HfZrTaNbC4 (Cm)

This crystal was modelled from Hf2TaNbC4 (C2/m; itself made from HfNbC2 by substitution) by making a 1 + 1 superlattice of Hf and Zr (001) planes (on the ordered crystal's own axes).

Method
The geometry is from r2SCAN (VASP, 520 eV cutoff) under symmetry constraints. Values from PBEsol (GPAW) and the machine-learned potential PET-OMAD-S follow a separate relaxation.

Computing times, on virtual CPUs of a shared server
Method | k-points | One run
r2SCAN (VASP) | 13×7×13 | not given
r2SCAN (GPAW) | 13×7×13 | 13 min on 8 CPUs
PBEsol (GPAW) | 13×7×13 | 3.4 min on 8 CPUs
MS2 (GPAW) | 13×7×13 | 11 min on 8 CPUs
PET-OMAD-S | n/a | under 1 s on 1 CPU
One run is the wall time to compute the 8-atom cell from scratch, at fixed geometry with those k-points, plus any analysis of its bands, orbitals and charges, which differs between methods.

The density of states is a broadened average over interpolated bands, and can be 20% or more from the value at the Fermi level itself. The formation energy's elemental references include diamond-cubic C.

Structure
The crystal is monoclinic (Cm). Its primitive cell in JSON:
{"lattice_angstrom": [[-3.2229, 0.0, 0.0], [0.0, 0.9717, -5.5032], [1.6114, -5.3671, 0.0005]], "species": ["C", "C", "C", "C", "Nb", "Zr", "Hf", "Ta"], "fractional": [[0.6187, 0.3777, 0.2374], [0.3799, 0.6277, 0.7598], [0.121, 0.869, 0.2421], [0.8804, 0.1256, 0.7608], [0.4998, 0.9998, 0.9996], [0.2498, 0.2493, 0.4997], [0.7502, 0.7505, 0.5003], [0.0002, 0.5005, 0.0004]]}

Properties
Property | Method and value
Formation energy (eV/atom) | r2SCAN gives −0.957, PBEsol gives −0.853, PET-OMAD-S gives −0.875
Volume per atom (Å³) | r2SCAN gives 11.90, PBEsol gives 11.66, PET-OMAD-S gives 11.64
Bulk modulus (GPa) | PET-OMAD-S gives 257
Density of states within 0.4 eV of E_F (states/eV per atom) | r2SCAN gives 0.27, PBEsol gives 0.29

It has no band gap in r2SCAN.

Experiment
A sample of this composition has been made, with a cell that fits Fm-3m (Dusza et al., 2018).

Stability
At 0 K, PET-OMAD-S finds no imaginary vibration in a supercell of 16 atoms.